Relaxed structures: SnGe3

In SnGe3, one Ge atom in 36 (site 10 of 12) was replaced by B, In or Bi. All runs used one cell of 48 atoms, in which the atoms and the lattice relaxed.

SnGe3 (Cm), relaxed in r2SCAN:
{"group": "Cm", "cell": {"a": 7.244, "b": 4.183, "c": 27.433, "beta": 95.06}, "sites": [["Ge", "2a", 0.0926, 0, 0.2778], ["Ge", "2a", 0.0926, 0.5, 0.7779], ["Ge", "2a", 0.1226, 0.5, 0.8678], ["Ge", "2a", 0.2199, 0, 0.6599], ["Ge", "2a", 0.2201, 0.5, 0.16], ["Ge", "2a", 0.25, 0.5, 0.2498], ["Ge", "2a", 0.25, 0, 0.7502], ["Ge", "2a", 0.3426, 0, 0.0279], ["Ge", "2a", 0.3772, 0.5, 0.6319], ["Ge", "2a", 0.47, 0, 0.4102], ["Ge", "2a", 0.4999, 0, 0.4995], ["Ge", "2a", 0.4999, 0.5, 0.9998], ["Sn", "2a", 0.1249, 0, 0.3749], ["Sn", "2a", 0.345, 0.5, 0.5348], ["Sn", "2a", 0.3751, 0, 0.1251], ["Sn", "2a", 0.4675, 0.5, 0.9026]]}

SnGe3 (Cm), relaxed in PBEsol:
{"group": "Cm", "cell": {"a": 7.232, "b": 4.178, "c": 27.394, "beta": 95.08}, "sites": [["Ge", "2a", 0.0926, 0, 0.2775], ["Ge", "2a", 0.0927, 0.5, 0.7778], ["Ge", "2a", 0.1225, 0.5, 0.8679], ["Ge", "2a", 0.2199, 0, 0.6599], ["Ge", "2a", 0.2201, 0.5, 0.1599], ["Ge", "2a", 0.2499, 0.5, 0.2499], ["Ge", "2a", 0.2501, 0, 0.7503], ["Ge", "2a", 0.3427, 0, 0.0277], ["Ge", "2a", 0.3773, 0.5, 0.6321], ["Ge", "2a", 0.4702, 0, 0.4101], ["Ge", "2a", 0.4997, 0, 0.4996], ["Ge", "2a", 0.5, 0.5, 0], ["Sn", "2a", 0.1248, 0, 0.3746], ["Sn", "2a", 0.345, 0.5, 0.5351], ["Sn", "2a", 0.3749, 0, 0.1248], ["Sn", "2a", 0.4677, 0.5, 0.9029]]}

B substituting for Ge (site 10 of 12) in SnGe3 (Cm), 1 in 36, relaxed in r2SCAN:
48
Lattice="6.22 -3.5911 0.0005 6.2212 3.5932 0.0002 -2.0719 1.1962 27.2297" pbc="T T T"
Ge 2.074 -1.197 0.695
Ge 6.221 -1.196 0.725
Ge 4.147 2.395 0.725
Sn 2.074 -1.198 3.355
Sn 6.221 -1.196 3.376
Sn 4.147 2.395 3.376
Ge 4.145 -2.393 4.348
Ge 2.074 1.193 4.347
Ge 6.225 1.201 4.348
Ge 4.147 -2.394 6.801
Ge 2.073 1.195 6.801
Ge 6.223 1.201 6.801
Ge -0.001 0 7.587
Ge 4.148 0.001 7.577
Ge 8.295 0 7.577
Sn 0 0 10.243
Sn 4.148 0.001 10.228
Sn 8.295 0 10.228
Ge 2.08 -1.201 11.22
Ge 6.222 -1.191 11.223
Ge 4.144 2.392 11.222
Ge 2.086 -1.205 13.657
Ge 6.221 -1.182 13.659
Ge 4.135 2.388 13.658
Sn 4.165 -2.405 14.658
Sn 2.057 1.187 14.658
Sn 6.222 1.219 14.658
Ge 4.182 -2.414 17.306
Ge 2.04 1.177 17.306
Ge 6.222 1.238 17.306
Ge 4.148 0 18.005
Ge 8.295 0.001 18.006
Ge 0.001 -0.001 18.269
B 0.001 0 20.405
Ge 4.148 0 20.456
Ge 8.295 0.001 20.456
Ge 1.841 -1.063 21.05
Ge 4.382 2.53 21.05
Ge 6.221 -1.466 21.05
Ge 2.052 -1.184 23.509
Ge 6.221 -1.223 23.509
Ge 4.171 2.408 23.509
Sn 4.135 -2.387 24.507
Sn 2.088 1.205 24.506
Sn 6.222 1.183 24.507
Ge 4.137 -2.389 27.164
Ge 2.086 1.203 27.163
Ge 6.222 1.185 27.163

B substituting for Ge (site 10 of 12) in SnGe3 (Cm), 1 in 36, relaxed in PBEsol:
48
Lattice="6.211 -3.5859 0.0003 6.2125 3.5884 0.0002 -2.0693 1.1947 27.1724" pbc="T T T"
Ge 2.071 -1.196 0.679
Ge 6.212 -1.194 0.714
Ge 4.142 2.392 0.714
Sn 2.071 -1.196 3.334
Sn 6.212 -1.194 3.36
Sn 4.141 2.392 3.36
Ge 4.138 -2.389 4.338
Ge 2.07 1.19 4.338
Ge 6.217 1.2 4.338
Ge 4.141 -2.391 6.792
Ge 2.069 1.193 6.792
Ge 6.214 1.2 6.792
Ge -0.001 0.001 7.568
Ge 4.143 0.001 7.555
Ge 8.283 0 7.556
Sn -0.001 0 10.22
Sn 4.143 0.001 10.201
Sn 8.283 0 10.201
Ge 2.078 -1.199 11.2
Ge 6.213 -1.188 11.203
Ge 4.137 2.388 11.203
Ge 2.085 -1.204 13.636
Ge 6.211 -1.178 13.639
Ge 4.127 2.384 13.638
Sn 4.16 -2.402 14.643
Sn 2.052 1.184 14.642
Sn 6.213 1.219 14.642
Ge 4.177 -2.412 17.286
Ge 2.035 1.175 17.286
Ge 6.213 1.239 17.286
Ge 4.142 0.001 17.971
Ge 8.283 0.001 17.971
Ge 0.001 0 18.241
B 0 0 20.367
Ge 4.142 0.001 20.426
Ge 8.283 0.001 20.426
Ge 6.212 -1.477 20.988
Ge 1.827 -1.055 20.988
Ge 4.387 2.533 20.988
Ge 2.049 -1.183 23.447
Ge 6.211 -1.219 23.447
Ge 4.163 2.405 23.447
Sn 4.128 -2.384 24.453
Sn 2.084 1.203 24.452
Sn 6.213 1.182 24.452
Ge 4.13 -2.384 27.103
Ge 2.084 1.202 27.102
Ge 6.213 1.183 27.102

In substituting for Ge (site 10 of 12) in SnGe3 (Cm), 1 in 36, relaxed in r2SCAN:
48
Lattice="6.2873 -3.63 0.0005 6.2884 3.6319 0.0002 -2.0943 1.2091 27.42" pbc="T T T"
Ge 0.01 -0.006 0.018
Ge 4.182 -0.005 0.019
Ge 8.384 0.012 0.019
Ge 2.096 -1.21 0.803
Ge 6.288 -1.21 0.776
Ge 4.193 2.421 0.776
Sn 6.288 -1.21 3.436
Sn 4.193 2.421 3.436
Sn 2.095 -1.21 3.455
Ge 4.194 -2.422 4.391
Ge 2.098 1.214 4.391
Ge 6.286 1.208 4.391
Ge 4.192 -2.42 6.85
Ge 2.097 1.213 6.849
Ge 6.287 1.209 6.85
Ge 0.001 -0.001 7.603
Ge 4.191 0 7.614
Ge 8.384 0.002 7.614
Sn 0.001 -0.001 10.255
Sn 4.192 0 10.271
Sn 8.384 0.002 10.272
Ge 2.092 -1.208 11.229
Ge 6.289 -1.216 11.227
Ge 4.198 2.423 11.227
Ge 2.085 -1.204 13.673
Ge 6.288 -1.223 13.672
Ge 4.204 2.427 13.671
Sn 4.177 -2.412 14.638
Sn 2.113 1.22 14.638
Sn 6.289 1.192 14.638
Ge 4.189 -2.418 17.295
Ge 2.1 1.212 17.295
Ge 6.288 1.207 17.295
Ge 0.001 0 17.991
Ge 4.192 0 18.1
Ge 8.384 0.001 18.1
In 0.001 0 20.603
Ge 4.193 0 20.603
Ge 8.385 0.001 20.603
Ge 2.191 -1.265 21.352
Ge 6.289 -1.102 21.352
Ge 4.1 2.366 21.352
Ge 2.125 -1.227 23.806
Ge 6.289 -1.178 23.807
Ge 4.165 2.404 23.806
Sn 4.212 -2.432 24.779
Sn 2.079 1.199 24.779
Sn 6.29 1.232 24.78

In substituting for Ge (site 10 of 12) in SnGe3 (Cm), 1 in 36, relaxed in PBEsol:
48
Lattice="6.2799 -3.6257 0.0002 6.2814 3.6283 0.0001 -2.0928 1.2083 27.3562" pbc="T T T"
Ge 0.01 -0.006 0.02
Ge 4.178 -0.005 0.021
Ge 8.374 0.013 0.022
Ge 2.093 -1.209 0.793
Ge 6.281 -1.208 0.764
Ge 4.188 2.419 0.764
Sn 2.093 -1.208 3.441
Sn 6.281 -1.209 3.419
Sn 4.188 2.419 3.419
Ge 4.19 -2.419 4.38
Ge 2.095 1.214 4.38
Ge 6.278 1.207 4.38
Ge 4.187 -2.417 6.838
Ge 2.095 1.212 6.838
Ge 6.279 1.208 6.838
Ge 0.001 -0.001 7.578
Ge 4.186 0 7.591
Ge 8.374 0.003 7.591
Sn 0.001 -0.001 10.225
Sn 4.186 0 10.244
Sn 8.374 0.003 10.244
Ge 2.088 -1.206 11.204
Ge 6.281 -1.215 11.201
Ge 4.194 2.422 11.201
Ge 2.081 -1.201 13.648
Ge 6.28 -1.221 13.645
Ge 4.199 2.426 13.645
Sn 4.171 -2.408 14.614
Sn 2.11 1.219 14.614
Sn 6.281 1.191 14.614
Ge 4.182 -2.415 17.267
Ge 2.098 1.212 17.266
Ge 6.28 1.206 17.267
Ge 0 0 17.95
Ge 4.187 0.001 18.055
Ge 8.374 0.002 18.055
In 0 0 20.56
Ge 4.187 0 20.553
Ge 8.375 0.002 20.554
Ge 2.186 -1.262 21.294
Ge 6.282 -1.102 21.294
Ge 4.097 2.365 21.294
Ge 2.121 -1.224 23.748
Ge 6.281 -1.176 23.748
Ge 4.16 2.403 23.748
Sn 4.207 -2.429 24.723
Sn 2.075 1.198 24.724
Sn 6.282 1.232 24.724

Bi substituting for Ge (site 10 of 12) in SnGe3 (Cm), 1 in 36, relaxed in r2SCAN:
48
Lattice="6.3095 -3.6428 -0.0031 6.3135 3.6497 -0.0015 -2.1131 1.22 27.4705" pbc="T T T"
Ge 0.007 -0.004 0.055
Ge 4.197 -0.002 0.054
Ge 8.414 0.016 0.053
Ge 2.103 -1.214 0.824
Ge 6.31 -1.212 0.8
Ge 4.209 2.434 0.801
Sn 2.099 -1.212 3.479
Sn 6.307 -1.21 3.461
Sn 4.206 2.436 3.463
Ge 4.206 -2.428 4.407
Ge 2.103 1.221 4.408
Ge 6.307 1.218 4.407
Ge 4.204 -2.427 6.867
Ge 2.103 1.22 6.869
Ge 6.308 1.219 6.868
Ge -0.001 0.001 7.618
Ge 4.205 0.003 7.623
Ge 8.414 0.006 7.621
Sn -0.003 0.002 10.272
Sn 4.204 0.004 10.281
Sn 8.412 0.007 10.279
Ge 2.098 -1.211 11.221
Ge 6.308 -1.214 11.219
Ge 4.21 2.436 11.22
Ge 2.092 -1.208 13.673
Ge 6.308 -1.22 13.671
Ge 4.214 2.44 13.672
Sn 4.193 -2.421 14.61
Sn 2.114 1.224 14.611
Sn 6.31 1.207 14.61
Ge 4.178 -2.412 17.272
Ge 2.119 1.233 17.273
Ge 6.305 1.198 17.272
Ge -0.006 0.003 17.91
Ge 4.201 0.006 18.079
Ge 8.409 0.008 18.077
Bi -0.007 0.004 20.639
Ge 4.2 0.006 20.567
Ge 8.408 0.01 20.565
Ge 2.301 -1.328 21.467
Ge 6.305 -0.974 21.464
Ge 4 2.319 21.466
Ge 2.109 -1.218 23.913
Ge 6.3 -1.184 23.912
Ge 4.18 2.429 23.913
Sn 4.205 -2.428 24.859
Sn 2.085 1.217 24.863
Sn 6.302 1.235 24.861

Bi substituting for Ge (site 10 of 12) in SnGe3 (Cm), 1 in 36, relaxed in PBEsol:
48
Lattice="6.2932 -3.6334 -0.0045 6.2989 3.6432 -0.0023 -2.1125 1.2197 27.4527" pbc="T T T"
Ge 0.007 -0.004 0.056
Ge 4.187 -0.001 0.055
Ge 8.393 0.018 0.053
Ge 2.098 -1.211 0.819
Ge 6.295 -1.208 0.793
Ge 4.199 2.429 0.795
Sn 6.29 -1.206 3.448
Sn 2.092 -1.208 3.468
Sn 4.195 2.432 3.45
Ge 4.195 -2.422 4.401
Ge 2.097 1.22 4.404
Ge 6.291 1.217 4.401
Ge 4.192 -2.42 6.861
Ge 2.096 1.219 6.864
Ge 6.291 1.218 6.861
Ge -0.002 0.001 7.607
Ge 4.194 0.004 7.612
Ge 8.392 0.009 7.61
Sn -0.005 0.003 10.255
Sn 4.191 0.006 10.263
Sn 8.389 0.01 10.261
Ge 2.091 -1.207 11.216
Ge 6.291 -1.209 11.212
Ge 4.199 2.433 11.214
Ge 2.083 -1.203 13.665
Ge 6.289 -1.215 13.661
Ge 4.202 2.437 13.664
Sn 4.181 -2.414 14.612
Sn 2.107 1.223 14.614
Sn 6.293 1.206 14.612
Ge 4.163 -2.403 17.266
Ge 2.111 1.233 17.268
Ge 6.286 1.198 17.266
Ge -0.009 0.005 17.899
Ge 4.188 0.009 18.064
Ge 8.385 0.012 18.062
Ge 4.186 0.01 20.549
Ge 8.383 0.013 20.547
Bi -0.01 0.006 20.627
Ge 2.29 -1.322 21.454
Ge 6.286 -0.971 21.451
Ge 3.99 2.318 21.453
Ge 2.096 -1.21 23.899
Ge 6.279 -1.18 23.897
Ge 4.167 2.429 23.899
Sn 4.189 -2.418 24.847
Sn 6.282 1.235 24.849
Sn 2.077 1.218 24.851
